Relaxed structures: Ti5Ta

Films of Ti5Ta with (10-10) faces were cut to different thicknesses. Each has the bulk's composition, and bare surfaces. Indices refer to the conventional cell of the ordered crystal (P-62m). On the hexagonal axes of the simpler crystal in which Ti and Ta aren't told apart, (10-10) is of the type {11-20}. The in-plane lattice was held at the bulk's, and all atoms relaxed.

Ti5Ta (P-62m), relaxed in PBEsol:
{"group": "P-62m", "cell": {"a": 5.016, "c": 4.664}, "sites": [["Ta", "1a", 0, 0, 0], ["Ti", "2c", "1/3", "2/3", 0], ["Ti", "3g", 0, 0.3316, 0.5]]}

The (10-10) surface of Ti5Ta (P-62m), 4.3 Å film, relaxed in PBEsol:
6
Lattice="5.016 0 0 0 4.6649 0 0 0 15.8958" pbc="T T F"
Ti 0.418 0 6.586
Ti 2.926 2.332 6.563
Ta 2.925 0 7.948
Ti 0.419 2.332 7.948
Ti 0.418 0 9.31
Ti 2.926 2.332 9.332

The (10-10) surface of Ti5Ta (P-62m), 8.7 Å film, relaxed in PBEsol:
12
Lattice="5.016 0 0 0 4.6649 0 0 0 20.2394" pbc="T T F"
Ti 0.38 0 6.633
Ti 2.928 2.332 6.586
Ta 2.882 0 7.966
Ti 0.483 2.332 8.025
Ti 0.346 0 9.42
Ti 3.013 2.332 9.384
Ti 2.854 0 10.819
Ti 0.505 2.332 10.856
Ti 2.991 2.332 12.214
Ta 0.374 0 12.274
Ti 2.888 0 13.607
Ti 0.42 2.332 13.653

The (10-10) surface of Ti5Ta (P-62m), 13.0 Å film, relaxed in PBEsol:
18
Lattice="5.016 0 0 0 4.6649 0 0 0 24.5831" pbc="T T F"
Ti 3.019 2.332 6.476
Ti 0.085 0 6.66
Ta 2.564 0 7.908
Ti 0.789 2.332 7.948
Ti 3.305 2.332 9.29
Ti 0.094 0 9.431
Ti 2.614 0 10.83
Ti 0.83 2.332 10.836
Ta 0.13 0 12.292
Ti 3.368 2.332 12.292
Ti 0.83 2.332 13.747
Ti 2.614 0 13.753
Ti 0.094 0 15.152
Ti 3.305 2.332 15.293
Ti 0.789 2.332 16.635
Ta 2.564 0 16.675
Ti 0.085 0 17.923
Ti 3.019 2.332 18.107

The (10-10) surface of Ti5Ta (P-62m), 17.4 Å film, relaxed in PBEsol:
24
Lattice="5.016 0 0 0 4.6649 0 0 0 28.9268" pbc="T T F"
Ti 2.956 2.332 6.464
Ti 4.994 0 6.719
Ta 2.467 0 7.927
Ti 0.761 2.332 7.961
Ti 3.302 2.332 9.233
Ti 0.035 0 9.496
Ti 2.583 0 10.824
Ti 0.866 2.332 10.845
Ti 3.423 2.332 12.193
Ta 0.118 0 12.362
Ti 2.636 0 13.705
Ti 0.936 2.332 13.778
Ti 3.444 2.332 15.149
Ti 0.128 0 15.222
Ta 2.626 0 16.565
Ti 0.915 2.332 16.734
Ti 0.075 0 18.103
Ti 3.374 2.332 18.082
Ti 2.543 0 19.431
Ti 0.794 2.332 19.693
Ta 4.975 0 21
Ti 3.269 2.332 20.966
Ti 2.487 0 22.208
Ti 0.449 2.332 22.462
